Relaxed structures: NaSrHgBi

In NaSrHgBi, every Hg atom was replaced by Zn or Cd. Each began in the structure of NaSrHgBi, and the atoms and the lattice relaxed within its symmetry.

NaSrHgBi (F-43m), relaxed in r2SCAN (our DFT code):
{"group": "F-43m", "cell": {"a": 7.895}, "sites": [["Bi", "4d", 0.25, 0.25, 0.75], ["Hg", "4c", 0.25, 0.25, 0.25], ["Na", "4a", 0, 0, 0], ["Sr", "4b", 0, 0, 0.5]]}

NaSrHgBi (F-43m), relaxed in rev-vdW-DF2 (VASP):
{"group": "F-43m", "cell": {"a": 7.855}, "sites": [["Bi", "4d", 0.25, 0.25, 0.75], ["Hg", "4c", 0.25, 0.25, 0.25], ["Na", "4a", 0, 0, 0], ["Sr", "4b", 0, 0, 0.5]]}

NaSrHgBi (F-43m), relaxed in vdW-DF2 (VASP):
{"group": "F-43m", "cell": {"a": 8.133}, "sites": [["Bi", "4d", 0.25, 0.25, 0.75], ["Hg", "4c", 0.25, 0.25, 0.25], ["Na", "4a", 0, 0, 0], ["Sr", "4b", 0, 0, 0.5]]}

NaSrHgBi (F-43m), relaxed in HSEsol (VASP):
{"group": "F-43m", "cell": {"a": 7.81}, "sites": [["Bi", "4d", 0.25, 0.25, 0.75], ["Hg", "4c", 0.25, 0.25, 0.25], ["Na", "4a", 0, 0, 0], ["Sr", "4b", 0, 0, 0.5]]}

NaSrHgBi (F-43m), relaxed in LDA (SIESTA):
{"group": "F-43m", "cell": {"a": 7.65}, "sites": [["Bi", "4d", 0.25, 0.25, 0.75], ["Hg", "4c", 0.25, 0.25, 0.25], ["Na", "4a", 0, 0, 0], ["Sr", "4b", 0, 0, 0.5]]}

NaSrZnBi (F-43m), relaxed in r2SCAN (our DFT code):
{"group": "F-43m", "cell": {"a": 7.804}, "sites": [["Bi", "4d", 0.25, 0.25, 0.75], ["Na", "4a", 0, 0, 0], ["Sr", "4b", 0, 0, 0.5], ["Zn", "4c", 0.25, 0.25, 0.25]]}

NaSrZnBi (F-43m), relaxed in rev-vdW-DF2 (VASP):
{"group": "F-43m", "cell": {"a": 7.779}, "sites": [["Bi", "4d", 0.25, 0.25, 0.75], ["Na", "4a", 0, 0, 0], ["Sr", "4b", 0, 0, 0.5], ["Zn", "4c", 0.25, 0.25, 0.25]]}

NaSrZnBi (F-43m), relaxed in vdW-DF2 (VASP):
{"group": "F-43m", "cell": {"a": 8.048}, "sites": [["Bi", "4d", 0.25, 0.25, 0.75], ["Na", "4a", 0, 0, 0], ["Sr", "4b", 0, 0, 0.5], ["Zn", "4c", 0.25, 0.25, 0.25]]}

NaSrZnBi (F-43m), relaxed in HSEsol (VASP):
{"group": "F-43m", "cell": {"a": 7.738}, "sites": [["Bi", "4d", 0.25, 0.25, 0.75], ["Na", "4a", 0, 0, 0], ["Sr", "4b", 0, 0, 0.5], ["Zn", "4c", 0.25, 0.25, 0.25]]}

NaSrZnBi (F-43m), relaxed in LDA (SIESTA):
{"group": "F-43m", "cell": {"a": 7.582}, "sites": [["Bi", "4d", 0.25, 0.25, 0.75], ["Na", "4a", 0, 0, 0], ["Sr", "4b", 0, 0, 0.5], ["Zn", "4c", 0.25, 0.25, 0.25]]}

NaSrCdBi (F-43m), relaxed in PBEsol (our DFT code):
{"group": "F-43m", "cell": {"a": 7.818}, "sites": [["Bi", "4d", 0.25, 0.25, 0.75], ["Cd", "4c", 0.25, 0.25, 0.25], ["Na", "4a", 0, 0, 0], ["Sr", "4b", 0, 0, 0.5]]}

NaSrCdBi (F-43m), relaxed in rev-vdW-DF2 (VASP):
{"group": "F-43m", "cell": {"a": 7.884}, "sites": [["Bi", "4d", 0.25, 0.25, 0.75], ["Cd", "4c", 0.25, 0.25, 0.25], ["Na", "4a", 0, 0, 0], ["Sr", "4b", 0, 0, 0.5]]}

NaSrCdBi (F-43m), relaxed in vdW-DF2 (VASP):
{"group": "F-43m", "cell": {"a": 8.159}, "sites": [["Bi", "4d", 0.25, 0.25, 0.75], ["Cd", "4c", 0.25, 0.25, 0.25], ["Na", "4a", 0, 0, 0], ["Sr", "4b", 0, 0, 0.5]]}

NaSrCdBi (F-43m), relaxed in HSE06 (VASP):
{"group": "F-43m", "cell": {"a": 7.945}, "sites": [["Bi", "4d", 0.25, 0.25, 0.75], ["Cd", "4c", 0.25, 0.25, 0.25], ["Na", "4a", 0, 0, 0], ["Sr", "4b", 0, 0, 0.5]]}

NaSrCdBi (F-43m), relaxed in HSEsol (VASP):
{"group": "F-43m", "cell": {"a": 7.836}, "sites": [["Bi", "4d", 0.25, 0.25, 0.75], ["Cd", "4c", 0.25, 0.25, 0.25], ["Na", "4a", 0, 0, 0], ["Sr", "4b", 0, 0, 0.5]]}

NaSrCdBi (F-43m), relaxed in LDA (SIESTA):
{"group": "F-43m", "cell": {"a": 7.689}, "sites": [["Bi", "4d", 0.25, 0.25, 0.75], ["Cd", "4c", 0.25, 0.25, 0.25], ["Na", "4a", 0, 0, 0], ["Sr", "4b", 0, 0, 0.5]]}

NaSrZnBi (F-43m), held on the lattice of NaSrHgBi, relaxed in r2SCAN (our DFT code):
{"group": "F-43m", "cell": {"a": 7.895}, "sites": [["Bi", "4d", 0.25, 0.25, 0.75], ["Na", "4a", 0, 0, 0], ["Sr", "4b", 0, 0, 0.5], ["Zn", "4c", 0.25, 0.25, 0.25]]}

NaSrZnBi (F-43m), held on the lattice of NaSrHgBi, relaxed in PBEsol (our DFT code):
{"group": "F-43m", "cell": {"a": 7.785}, "sites": [["Bi", "4d", 0.25, 0.25, 0.75], ["Na", "4a", 0, 0, 0], ["Sr", "4b", 0, 0, 0.5], ["Zn", "4c", 0.25, 0.25, 0.25]]}

NaSrZnBi (F-43m), held on the lattice of NaSrHgBi, relaxed in rev-vdW-DF2 (VASP):
{"group": "F-43m", "cell": {"a": 7.855}, "sites": [["Bi", "4d", 0.25, 0.25, 0.75], ["Na", "4a", 0, 0, 0], ["Sr", "4b", 0, 0, 0.5], ["Zn", "4c", 0.25, 0.25, 0.25]]}

NaSrZnBi (F-43m), held on the lattice of NaSrHgBi, relaxed in vdW-DF2 (VASP):
{"group": "F-43m", "cell": {"a": 8.133}, "sites": [["Bi", "4d", 0.25, 0.25, 0.75], ["Na", "4a", 0, 0, 0], ["Sr", "4b", 0, 0, 0.5], ["Zn", "4c", 0.25, 0.25, 0.25]]}

NaSrZnBi (F-43m), held on the lattice of NaSrHgBi, relaxed in HSE06 (VASP):
{"group": "F-43m", "cell": {"a": 7.923}, "sites": [["Bi", "4d", 0.25, 0.25, 0.75], ["Na", "4a", 0, 0, 0], ["Sr", "4b", 0, 0, 0.5], ["Zn", "4c", 0.25, 0.25, 0.25]]}

NaSrZnBi (F-43m), held on the lattice of NaSrHgBi, relaxed in HSEsol (VASP):
{"group": "F-43m", "cell": {"a": 7.81}, "sites": [["Bi", "4d", 0.25, 0.25, 0.75], ["Na", "4a", 0, 0, 0], ["Sr", "4b", 0, 0, 0.5], ["Zn", "4c", 0.25, 0.25, 0.25]]}

NaSrZnBi (F-43m), held on the lattice of NaSrHgBi, relaxed in LDA (SIESTA):
{"group": "F-43m", "cell": {"a": 7.65}, "sites": [["Bi", "4d", 0.25, 0.25, 0.75], ["Na", "4a", 0, 0, 0], ["Sr", "4b", 0, 0, 0.5], ["Zn", "4c", 0.25, 0.25, 0.25]]}
